Relaxed structures: Pb4S3Se

The S and Se atoms of Pb4S3Se were arranged in different patterns on the sites that they share. All patterns used one cell of 16 atoms with 8 of these sites, and the atoms and the lattice relaxed.

Pb4S3Se (Fmmm), relaxed in PBE (GPAW):
{"group": "Fmmm", "cell": {"a": 8.565, "b": 8.566, "c": 12.101}, "sites": [["Pb", "8e", 0.25, 0.25, 0], ["Pb", "8i", 0, 0, 0.2444], ["S", "4a", 0, 0, 0], ["S", "8f", 0.25, 0.25, 0.25], ["Se", "4b", 0, 0, 0.5]]}

Pb4S3Se (Pmmm), relaxed in PBE (GPAW):
{"group": "Pmmm", "cell": {"a": 4.278, "b": 6.058, "c": 8.562}, "sites": [["Pb", "1b", 0.5, 0, 0], ["Pb", "1d", 0.5, 0, 0.5], ["Pb", "2r", 0, 0.5, 0.2423], ["S", "1f", 0.5, 0.5, 0], ["S", "2q", 0, 0, 0.2486], ["Se", "1h", 0.5, 0.5, 0.5]]}
